Tetragonal Mn2GaPb2 from first principles

The starting structure is that of Ti2Ga3 (P4/m), with Ti replaced by Mn, and the Ga on one of its sites replaced by Pb.

Method
VASP relaxed the atoms and the lattice in PBE, with PBE PAW potentials (Mn_pv, Ga_d, Pb_d), a 520 eV cutoff, Gaussian smearing of 0.1 eV and 3×3×8 k-points along the computed cell's own vectors. The spins are collinear and spin–orbit coupling is left out, so no moment has an orbital part. An atom's moment is the part within a sphere round it, so the atoms' moments needn't add up to the cell's. In a test, such moments on V to Ni lay typically 0.2 to 0.4 μB from measured ordered moments. In a test, a search of spin orders like the one below ended with antiparallel spins for three in four known antiferromagnets, and with parallel ones for seven in eight ferromagnets.

Computing times, on virtual CPUs of a shared Intel Xeon server
Method | k-points | Work | Runs | Total CPU time
PBE (VASP) | 3×3×8 | 1 cell of 10 atoms, relaxed | 8 | 7.2 h
A total includes any relaxation, mostly from another method's geometry, and further runs for band edges, spin states, other properties or references, whose cells and meshes can differ.

A machine-learned potential finds that the relaxed structure, once disturbed, distorts and gains about 38 meV per atom or more. The atoms moved far, or the cell changed much in shape, as it relaxed. So its bonds may not be those of the starting structure. The PBE formation energy is against the pure elements, each relaxed by the same method, and has no fitted corrections. In a test on known compounds, such values lay typically 0.05 eV per atom from measured enthalpies, and over 0.18 in one case of ten.

Structure
The crystal is tetragonal (P4/m). Its 10-atom cell in JSON:
{"lattice_angstrom": [[7.9488, 0.0, 0.0], [0.0, 7.9488, 0.0], [0.0, 0.0, 3.4147]], "species": ["Mn", "Mn", "Mn", "Mn", "Ga", "Ga", "Pb", "Pb", "Pb", "Pb"], "fractional": [[0.7671, 0.9044, 0.5], [0.0956, 0.7671, 0.5], [0.9044, 0.2329, 0.5], [0.2329, 0.0956, 0.5], [0.5, 0.5, 0.5], [0.0, 0.0, 0.0], [0.4111, 0.8205, 0.0], [0.8205, 0.5889, 0.0], [0.5889, 0.1795, 0.0], [0.1795, 0.4111, 0.0]]}

Spin moments in μB, in the same order of atoms:
PBE: 3.57 3.57 3.57 3.57 0.02 −0.16 −0.03 −0.03 −0.03 −0.03

Results
Net spin moment of the 10-atom cell: PBE gives 14.72 μB
Formation energy: PBE gives 0.371 eV/atom
Volume: PBE gives 21.57 Å³ per atom

In PBE the state given has parallel spins, and no gap or one of under 0.1 eV. Its spins started with sizes of 4 μB on Mn. The crystal was first relaxed from a start with parallel spins, and two other patterns of signs were then tried at that geometry. The first state is the one given. The nearest other had antiparallel spins that cancel, and lay 11 meV per atom of Mn above it. An order that wasn't tried may lie lower. The relaxation kept the symmetry of the atoms and their starting spins. Any distortions of under 0.02 Å were then averaged out.

As the formation energy is positive, the crystal is unstable against its elements in this method.